Relaxed structures: AuBe

In AuBe, one Au atom in 16 was replaced by Ga, Ag or In. All runs used one cell of 32 atoms, in which the atoms and the lattice relaxed.

AuBe (P213), relaxed in PBEsol:
{"group": "P2_13", "cell": {"a": 4.66}, "sites": [["Au", "4a", 0.0966, 0.9034, 0.4034], ["Be", "4a", 0.0959, 0.4041, 0.5959]]}

Ga substituting for Au in AuBe (P213), 1 in 16, relaxed in PBEsol:
{"group": "R3", "cell": {"a": 13.147, "c": 8.095}, "sites": [["Au", "9b", 0.0003, 0.4966, 0.0993], ["Au", "9b", 0.0184, 0.1352, 0.6336], ["Au", "9b", 0.0195, 0.6365, 0.6376], ["Au", "9b", 0.0333, 0.2111, 0.971], ["Au", "9b", 0.1906, 0.4707, 0.9648], ["Be", "3a", 0, 0, 0.4085], ["Be", "9b", 0.0005, 0.4996, 0.4071], ["Be", "9b", 0.0489, 0.3492, 0.1977], ["Be", "9b", 0.0566, 0.8496, 0.2058], ["Be", "9b", 0.1419, 0.1231, 0.85], ["Be", "9b", 0.1475, 0.6978, 0.1981], ["Ga", "3a", 0, 0, 0.0963]]}

Ga substituting for Au in AuBe (P213), 1 in 16, relaxed in r2SCAN:
{"group": "R3", "cell": {"a": 13.22, "c": 8.141}, "sites": [["Au", "9b", 0.0003, 0.4962, 0.5992], ["Au", "9b", 0.0186, 0.1353, 0.1336], ["Au", "9b", 0.0196, 0.6369, 0.1379], ["Au", "9b", 0.0333, 0.2102, 0.4716], ["Au", "9b", 0.1912, 0.4708, 0.4649], ["Be", "3a", 0, 0, 0.9089], ["Be", "9b", 0.001, 0.4997, 0.9075], ["Be", "9b", 0.0484, 0.3488, 0.6979], ["Be", "9b", 0.0572, 0.8497, 0.7063], ["Be", "9b", 0.143, 0.1247, 0.3479], ["Be", "9b", 0.1476, 0.6977, 0.6978], ["Ga", "3a", 0, 0, 0.5968]]}

Ag substituting for Au in AuBe (P213), 1 in 16, relaxed in PBEsol:
{"group": "R3", "cell": {"a": 13.153, "c": 8.103}, "sites": [["Ag", "3a", 0, 0, 0.5976], ["Au", "9b", 0.0189, 0.6353, 0.1353], ["Au", "9b", 0.0192, 0.1351, 0.1342], ["Au", "9b", 0.0331, 0.2156, 0.469], ["Au", "9b", 0.1654, 0.3333, 0.9314], ["Au", "9b", 0.1873, 0.4689, 0.4667], ["Be", "3a", 0, 0, 0.9056], ["Be", "9b", 0.0509, 0.3511, 0.6975], ["Be", "9b", 0.0538, 0.852, 0.7014], ["Be", "9b", 0.137, 0.1175, 0.3596], ["Be", "9b", 0.1478, 0.6993, 0.6982], ["Be", "9b", 0.1666, 0.3347, 0.239]]}

Ag substituting for Au in AuBe (P213), 1 in 16, relaxed in r2SCAN:
{"group": "R3", "cell": {"a": 13.228, "c": 8.157}, "sites": [["Ag", "3a", 0, 0, 0.5964], ["Au", "9b", 0, 0.4985, 0.5973], ["Au", "9b", 0.0196, 0.6358, 0.1359], ["Au", "9b", 0.0201, 0.1357, 0.1346], ["Au", "9b", 0.0329, 0.2157, 0.4695], ["Au", "9b", 0.1885, 0.4695, 0.467], ["Be", "3a", 0, 0, 0.9061], ["Be", "9b", 0.0508, 0.3505, 0.6976], ["Be", "9b", 0.0546, 0.8515, 0.702], ["Be", "9b", 0.1378, 0.1186, 0.3579], ["Be", "9b", 0.1481, 0.6997, 0.6984], ["Be", "9b", 0.1668, 0.3352, 0.2389]]}

In substituting for Au in AuBe (P213), 1 in 16, relaxed in PBEsol:
{"group": "R3", "cell": {"a": 13.211, "c": 8.132}, "sites": [["Au", "9b", 0.0004, 0.4964, 0.1009], ["Au", "9b", 0.0184, 0.1357, 0.6344], ["Au", "9b", 0.0185, 0.6363, 0.638], ["Au", "9b", 0.0338, 0.2147, 0.9701], ["Au", "9b", 0.19, 0.4698, 0.9672], ["Be", "3a", 0, 0, 0.4163], ["Be", "9b", 0.0491, 0.3489, 0.1986], ["Be", "9b", 0.061, 0.848, 0.2067], ["Be", "9b", 0.1463, 0.1296, 0.8417], ["Be", "9b", 0.1479, 0.6974, 0.1987], ["Be", "9b", 0.1664, 0.3342, 0.741], ["In", "3a", 0, 0, 0.092]]}

In substituting for Au in AuBe (P213), 1 in 16, relaxed in r2SCAN:
{"group": "R3", "cell": {"a": 13.287, "c": 8.182}, "sites": [["Au", "9b", 0.0003, 0.4958, 0.6011], ["Au", "9b", 0.0186, 0.1359, 0.1345], ["Au", "9b", 0.0186, 0.6366, 0.1382], ["Au", "9b", 0.0338, 0.2143, 0.4709], ["Au", "9b", 0.1909, 0.4702, 0.4674], ["Be", "3a", 0, 0, 0.9172], ["Be", "9b", 0.0486, 0.3484, 0.6987], ["Be", "9b", 0.0624, 0.8479, 0.7072], ["Be", "9b", 0.1475, 0.1317, 0.339], ["Be", "9b", 0.1481, 0.6973, 0.6983], ["Be", "9b", 0.1659, 0.3338, 0.2416], ["In", "3a", 0, 0, 0.5919]]}
